Relaxed structures: Ni2Cu13

Films of Ni2Cu13 were cut with (001), (010) or (100) faces. Each has the bulk's composition, and bare surfaces. Indices refer to the conventional cell of the ordered crystal (P-1). On the cubic axes of the simpler crystal in which Ni and Cu aren't told apart, (001) is of the type {731}, (010) is of the type {311} and (100) is of the type {331}. The in-plane lattice was held at the bulk's, and all atoms relaxed.

Ni2Cu13 (P-1), relaxed in PBEsol:
{"group": "P-1", "cell": {"a": 4.333, "b": 5.618, "c": 7.517, "alpha": 102.76, "beta": 106.51, "gamma": 97.74}, "sites": [["Cu", "1a", 0, 0, 0], ["Cu", "2i", 0.003, 0.0009, 0.3351], ["Cu", "2i", 0.1986, 0.4, 0.5985], ["Cu", "2i", 0.1998, 0.4003, 0.9333], ["Cu", "2i", 0.2044, 0.4019, 0.2693], ["Cu", "2i", 0.3984, 0.8, 0.8647], ["Cu", "2i", 0.4018, 0.8017, 0.2021], ["Ni", "2i", 0.4012, 0.8027, 0.5328]]}

The (001) surface of Ni2Cu13 (P-1), 13.9 Å film, relaxed in r2SCAN:
30
Lattice="4.3465 -0.0013 0 -0.7602 5.5871 0 0 0 26.4138" pbc="T T F"
Ni -0.042 3.402 6.677
Cu 3.649 1.055 7.01
Cu 2.141 4.278 7.381
Cu 1.472 1.904 7.809
Cu -0.015 5.145 8.302
Cu 3.601 2.756 8.817
Cu 2.898 0.385 9.259
Cu 1.431 3.612 9.728
Cu 0.739 1.243 10.194
Cu 3.615 4.465 10.675
Cu 2.909 2.105 11.136
Cu 1.451 5.327 11.602
Cu 0.74 2.957 12.063
Cu 0.026 0.586 12.524
Ni 2.895 3.794 12.981
Ni 2.196 1.462 13.433
Cu 0.719 4.67 13.889
Cu 0.006 2.3 14.351
Cu 2.881 5.516 14.812
Cu 2.183 3.15 15.277
Cu 1.477 0.791 15.739
Cu 0.006 4.013 16.22
Cu 3.661 1.644 16.686
Cu 2.194 4.87 17.155
Cu 1.491 2.499 17.597
Cu 0.761 0.111 18.112
Cu 3.62 3.351 18.605
Cu 2.951 0.977 19.033
Cu 1.443 4.2 19.404
Ni 0.787 1.855 19.737

The (001) surface of Ni2Cu13 (P-1), 13.9 Å film, relaxed in PBEsol:
30
Lattice="4.333 -0.0001 0 -0.7563 5.5672 0 0 0 26.4138" pbc="T T F"
Ni -0.045 3.388 6.696
Cu 3.635 1.05 7.028
Cu 2.131 4.263 7.401
Cu 1.465 1.896 7.827
Cu -0.017 5.126 8.319
Cu 3.587 2.746 8.833
Cu 2.886 0.383 9.272
Cu 1.425 3.598 9.739
Cu 0.734 1.239 10.203
Cu 3.602 4.45 10.681
Cu 2.898 2.097 11.143
Cu 1.445 5.308 11.606
Cu 0.737 2.946 12.066
Cu 0.025 0.584 12.526
Ni 2.888 3.782 12.981
Ni 2.19 1.456 13.433
Cu 0.719 4.654 13.888
Cu 0.008 2.292 14.348
Cu 2.876 5.498 14.807
Cu 2.18 3.141 15.271
Cu 1.476 0.788 15.733
Cu 0.01 4 16.211
Cu 3.653 1.64 16.675
Cu 2.191 4.855 17.142
Cu 1.49 2.492 17.581
Cu 0.762 0.112 18.095
Cu 3.612 3.342 18.587
Cu 2.946 0.975 19.013
Cu 1.442 4.188 19.385
Ni 0.79 1.85 19.718

The (010) surface of Ni2Cu13 (P-1), 10.7 Å film, relaxed in r2SCAN:
30
Lattice="7.5421 0.0027 0 -1.234 4.1677 0 0 0 22.6614" pbc="T T F"
Cu 3.785 2.582 6.591
Cu 6.307 2.622 6.592
Cu 1.295 2.664 6.605
Cu 0.045 0.735 7.532
Cu 5.04 0.705 7.509
Ni 2.522 0.759 7.607
Cu 5.065 3.018 8.643
Cu 0.041 3.034 8.655
Cu 2.545 3.022 8.659
Ni 1.292 1.117 9.709
Cu 3.793 1.112 9.712
Cu 6.33 1.113 9.706
Cu 1.292 3.379 10.797
Cu 3.817 3.38 10.797
Cu 6.342 3.393 10.798
Cu 0.047 1.477 11.864
Cu 2.539 1.466 11.864
Cu 5.064 1.478 11.865
Cu 5.088 3.747 12.949
Ni 0.047 3.739 12.952
Cu 2.551 3.745 12.956
Cu 1.298 1.822 14.006
Cu 3.816 1.841 14.018
Cu 6.336 1.836 14.002
Ni -1.184 4.097 15.054
Cu 1.293 4.12 15.129
Cu 3.841 4.154 15.153
Cu 0.044 2.192 16.057
Cu 2.573 2.237 16.07
Cu 5.096 2.277 16.07

The (010) surface of Ni2Cu13 (P-1), 10.7 Å film, relaxed in PBEsol:
30
Lattice="7.5171 0.0003 0 -1.2313 4.1544 0 0 0 22.6614" pbc="T T F"
Cu 3.773 2.572 6.607
Cu 6.287 2.61 6.607
Cu 1.291 2.652 6.619
Cu 0.044 0.731 7.546
Cu 5.024 0.7 7.523
Ni 2.515 0.752 7.618
Cu 0.04 3.022 8.666
Cu 2.536 3.01 8.669
Cu 5.048 3.005 8.654
Ni 1.287 1.112 9.715
Cu 3.78 1.106 9.718
Cu 6.308 1.107 9.711
Cu 1.287 3.367 10.8
Cu 3.803 3.368 10.799
Cu 6.319 3.379 10.8
Cu 0.046 1.472 11.862
Cu 2.53 1.461 11.862
Cu 5.047 1.472 11.862
Ni 0.045 3.728 12.946
Cu 2.542 3.733 12.95
Cu 5.07 3.734 12.944
Cu 1.293 1.818 13.996
Cu 3.802 1.835 14.007
Cu 6.314 1.83 13.992
Ni -1.182 4.088 15.044
Cu 1.288 4.109 15.116
Cu 3.826 4.14 15.138
Cu 0.042 2.188 16.042
Cu 2.563 2.23 16.054
Cu 5.076 2.268 16.055

The (100) surface of Ni2Cu13 (P-1), 8.1 Å film, relaxed in r2SCAN:
30
Lattice="5.6386 0.0009 0 -1.6648 7.3561 0 0 0 20.3246" pbc="T T F"
Cu 4.527 2.321 6.585
Cu 3.428 7.177 6.585
Ni 3.955 4.746 6.673
Cu 2.855 0.622 7.289
Cu 2.293 3.08 7.302
Cu 1.737 5.523 7.319
Cu 0.627 1.402 8.065
Cu 0.07 3.861 8.098
Cu -0.483 6.298 8.102
Cu 3.986 2.168 8.951
Cu 3.42 4.631 8.978
Cu 2.881 7.055 8.957
Cu 2.274 0.476 9.745
Cu 1.713 2.947 9.76
Ni 1.139 5.392 9.76
Cu 0.044 1.252 10.564
Cu -0.517 3.722 10.58
Ni -1.047 6.162 10.565
Cu 2.31 6.925 11.346
Cu 3.41 2.031 11.373
Cu 2.849 4.5 11.368
Cu 1.687 0.338 12.227
Cu 0.574 5.257 12.222
Cu 1.129 2.796 12.26
Cu 5.102 1.119 13.023
Cu 4.54 3.578 13.035
Cu 3.994 6.032 13.006
Cu 2.868 1.879 13.739
Cu 2.302 4.378 13.739
Ni 1.775 6.809 13.651

The (100) surface of Ni2Cu13 (P-1), 8.1 Å film, relaxed in PBEsol:
30
Lattice="5.6183 0 0 -1.6599 7.3316 0 0 0 20.3246" pbc="T T F"
Cu 4.511 2.31 6.595
Cu 3.415 7.153 6.595
Ni 3.942 4.729 6.68
Cu 2.843 0.618 7.298
Cu 2.283 3.068 7.309
Cu 1.729 5.503 7.325
Cu 0.624 1.396 8.075
Cu 0.069 3.846 8.105
Cu -0.482 6.276 8.109
Cu 3.97 2.16 8.955
Cu 3.407 4.613 8.981
Cu 2.868 7.031 8.96
Cu 2.266 0.475 9.747
Cu 1.707 2.936 9.761
Ni 1.135 5.373 9.761
Cu 0.043 1.248 10.563
Cu -0.516 3.709 10.577
Ni -1.045 6.142 10.563
Cu 2.301 6.902 11.343
Cu 3.398 2.024 11.369
Cu 2.84 4.484 11.364
Cu 1.681 0.338 12.22
Cu 1.126 2.788 12.25
Cu 0.572 5.239 12.215
Cu 5.085 1.116 13.016
Cu 4.525 3.566 13.027
Cu 3.979 6.012 13
Ni 1.766 6.786 13.645
Cu 2.857 1.874 13.73
Cu 2.293 4.363 13.73
